ErNdFe17 (R3m)

The starting structure is Materials Project mp-1220213.

VASP relaxed the atoms and the lattice in PBE, with PBE PAW potentials (Fe_pv, Nd_3, Er_3), a 520 eV cutoff, Gaussian smearing of 0.1 eV and 4×4×4 k-points along the computed cell's own vectors. The spins are collinear and spin–orbit coupling is left out, so no moment has an orbital part. An atom's moment is the part within a sphere round it, so the atoms' moments needn't add up to the cell's. In a test, such moments on V to Ni lay typically 0.2 to 0.4 μB from measured ordered moments.

Computing times, on virtual CPUs of a shared Intel Xeon server
Method | k-points | Work | Runs | Total CPU time
PBE (VASP) | 4×4×4 | 1 cell of 19 atoms, relaxed | 2 | 75 min
A total includes any relaxation, mostly from another method's geometry, and further runs for band edges, spin states, other properties or references, whose cells and meshes can differ.

The 4f electrons of Nd are frozen in the core, as in Nd³⁺, so no computed moment includes theirs. By Hund's rules the free ion has 3.27 μB, from spin and orbit together, and a crystal's field can lower that. The 4f electrons of Er are frozen in the core, as in Er³⁺, so no computed moment includes theirs. By Hund's rules the free ion has 9 μB, from spin and orbit together, and a crystal's field can lower that. The PBE formation energy is against the pure elements, each relaxed by the same method, and has no fitted corrections. In a test on known compounds, such values lay typically 0.05 eV per atom from measured enthalpies, and over 0.18 in one case of ten. It doesn't show whether the crystal is stable against other compounds.

Net spin moment of the 19-atom cell, without the 4f electrons of Nd and Er: PBE gives 38.98 μB
Formation energy: PBE gives 0.016 eV/atom
Volume: PBE gives 13.59 Å³ per atom

In PBE the state given has antiparallel spins that don't cancel, and no gap or one of under 0.1 eV. Its spins started with sizes of 3 μB on Fe. The crystal was relaxed from a start with parallel spins. No other order was tried, so the true one is left open. The relaxation kept the symmetry of the atoms and their starting spins. Any distortions of under 0.02 Å were then averaged out.

The crystal is trigonal (R3m). Its 19-atom cell in fractional coordinates:
a, b, c = 6.416, 6.416, 6.416 Å; α, β, γ = 82.69°, 82.69°, 82.69°
Fe 0.001 0.001 0.4992
Fe 0.001 0.4992 0.001
Fe 0.4992 0.001 0.001
Fe 0.8436 0.3415 0.3415
Fe 0.3415 0.3415 0.8436
Fe 0.3415 0.8436 0.3415
Fe 0.158 0.657 0.657
Fe 0.657 0.657 0.158
Fe 0.657 0.158 0.657
Fe 0.2934 0.7054 0.0016
Fe 0.7054 0.0016 0.2934
Fe 0.0016 0.2934 0.7054
Fe 0.2934 0.0016 0.7054
Fe 0.0016 0.7054 0.2934
Fe 0.7054 0.2934 0.0016
Fe 0.9046 0.9046 0.9046
Fe 0.097 0.097 0.097
Nd 0.6587 0.6587 0.6587
Er 0.3392 0.3392 0.3392

Spin moments in μB, without the 4f electrons of Nd and Er, in the same order of atoms:
PBE: 2.13 2.13 2.13 2.30 2.30 2.30 2.32 2.32 2.32 2.48 2.48 2.48 2.48 2.48 2.48 2.67 2.66 −0.27 −0.46